Computed properties of AlGa3Se6 (P1)

This crystal was built from Ga2S3 (Cc) by replacing 25% of the Ga by Al in an ordered pattern, then replacing S by Se.

How was it computed?
Structure relaxed by HSE06 in our DFT code. Relaxed separately: r2SCAN (our DFT code) and the machine-learned potential PET-OMAD-S.

Computing times, on virtual CPUs of a shared AMD EPYC server
Method | k-points | One run
HSE06 (our DFT code) | 3×3×2 | 2.3 min on 1 CPU
r2SCAN (our DFT code) | 5×5×4 | 4.2 min on 1 CPU
rSCAN (GPAW) | 5×5×4 | not given
B3LYP (our DFT code) | 3×3×2 | 2.3 min on 1 CPU
PET-OMAD-S | n/a | under 1 s on 1 CPU
One run is the wall time to compute the 10-atom cell from scratch, at fixed geometry with those k-points, plus any analysis of its bands, orbitals and charges, which differs between methods. Semilocal runs correct the energies, forces and stresses of HSE06 (our DFT code) and B3LYP (our DFT code) for a coarse k-mesh, and a single run's time leaves them out.

The HSE06 k-mesh is coarse, which can put its gap about 0.05 eV off.

What does the calculation predict?
Method | Band gap (eV) | Formation energy (eV/atom) | Volume per atom (Å³) | Bulk modulus (GPa)
HSE06 | 2.10 | −0.770 | 25.61 | n/a
r2SCAN | 1.61 | −0.775 | 25.37 | n/a
PET-OMAD-S | n/a | −0.615 | 24.49 | 31

In HSE06 the gap is direct. Local-orbital PBEsol in the program GPAW disagrees on the band gap, giving 1.02 eV. PBEsol+D3(BJ) in the program GPAW disagrees on the band gap, giving 1.05 eV. MN12-L in the program VASP has no result, as it failed a test of convergence.

What is known of its stability?
At 0 K, HSE06 finds no imaginary vibration at the zone centre.

Where are the atoms?
{"space_group": "P1 (No. 1)", "abc_angstrom": [6.8, 6.831, 7.401], "angles": [116.39, 90.08, 119.78], "sites": [["Se", "1a", 0.5604, 0.9444, 0.896], ["Se", "1a", 0.3887, 0.9483, 0.3972], ["Se", "1a", 0.7057, 0.5903, 0.3594], ["Se", "1a", 0.8864, 0.5961, 0.8634], ["Se", "1a", 0.2296, 0.2745, 0.8865], ["Se", "1a", 0.0443, 0.2748, 0.3834], ["Al", "1a", 0.9358, 0.0017, 0.0005], ["Ga", "1a", 0.0642, 0.9995, 0.5005], ["Ga", "1a", 0.4378, 0.6807, 0.5107], ["Ga", "1a", 0.2429, 0.6814, 0.0121]]}